Relaxed structures: MoRu3

One point defect at a time was put into MoRu3: Mo vacancy; Ru vacancy. The perfect cell has 24 atoms. Its lattice was held, and the atoms relaxed.

A neutral Mo vacancy in MoRu3 (P63/mmc), 24-atom cell, relaxed in r2SCAN:
{"group": "R32", "cell": {"a": 9.459, "c": 12.985}, "sites": [["Mo", "6c", 0, 0, 0.1595], ["Mo", "9d", 0, 0.6664, 0], ["Ru", "9d", 0, 0.1665, 0], ["Ru", "9e", 0, 0.4983, 0.5], ["Ru", "18f", 0.002, 0.4998, 0.8374], ["Ru", "18f", 0.003, 0.1608, 0.6624]]}

A neutral Mo vacancy in MoRu3 (P63/mmc), 24-atom cell, relaxed in LDA:
{"group": "R32", "cell": {"a": 9.358, "c": 12.854}, "sites": [["Mo", "6c", 0, 0, 0.1619], ["Mo", "9d", 0, 0.6664, 0], ["Ru", "9d", 0, 0.1667, 0], ["Ru", "9e", 0, 0.498, 0.5], ["Ru", "18f", 0.0009, 0.4993, 0.8366], ["Ru", "18f", 0.002, 0.1617, 0.6636]]}

A neutral Ru vacancy in MoRu3 (P63/mmc), 24-atom cell, relaxed in r2SCAN:
23
Lattice="2.7305 4.7294 -4.3282 2.7305 -4.7294 -4.3282 -5.4611 0 -4.3282" pbc="T T T"
Ru 1.352 0.799 -9.755
Ru -0.032 -1.58 -9.747
Ru -1.364 0.794 -9.737
Ru -2.745 -3.168 -7.609
Mo 0.02 -3.153 -7.576
Ru -1.363 -0.782 -7.577
Ru 1.365 -0.788 -7.574
Ru 4.116 -0.756 -7.609
Mo -2.705 1.562 -7.574
Ru -0.004 1.571 -7.572
Mo 2.74 1.559 -7.573
Ru -1.353 3.95 -7.575
Mo -2.703 -1.592 -5.41
Ru -0.016 -1.57 -5.394
Mo 2.755 -1.562 -5.433
Ru -4.111 0.801 -5.4
Ru -1.37 0.784 -5.412
Ru 1.352 0.818 -5.402
Mo 0 3.125 -5.387
Ru 2.712 3.159 -5.421
Ru -1.359 -0.769 -3.212
Ru 1.364 -0.803 -3.245
Ru -0.018 1.543 -3.212

A neutral Ru vacancy in MoRu3 (P63/mmc), 24-atom cell, relaxed in LDA:
23
Lattice="2.7013 4.6789 -4.2848 2.7013 -4.6789 -4.2848 -5.4027 0 -4.2848" pbc="T T T"
Ru 1.334 0.788 -9.653
Ru -0.029 -1.563 -9.642
Ru -1.351 0.782 -9.64
Ru -2.711 -3.135 -7.526
Mo 0.022 -3.123 -7.491
Ru -1.348 -0.773 -7.5
Ru 1.35 -0.78 -7.498
Ru 4.073 -0.753 -7.524
Mo -2.684 1.55 -7.498
Mo 2.716 1.543 -7.505
Ru -0.004 1.554 -7.497
Ru -1.342 3.908 -7.499
Mo -2.679 -1.572 -5.356
Mo 2.715 -1.556 -5.376
Ru -1.352 0.779 -5.356
Ru 1.339 0.806 -5.354
Ru 2.685 3.128 -5.366
Ru -0.016 -1.55 -5.344
Ru -4.068 0.789 -5.346
Mo 0.004 3.106 -5.336
Ru -1.342 -0.763 -3.186
Ru 1.347 -0.792 -3.213
Ru -0.013 1.528 -3.188
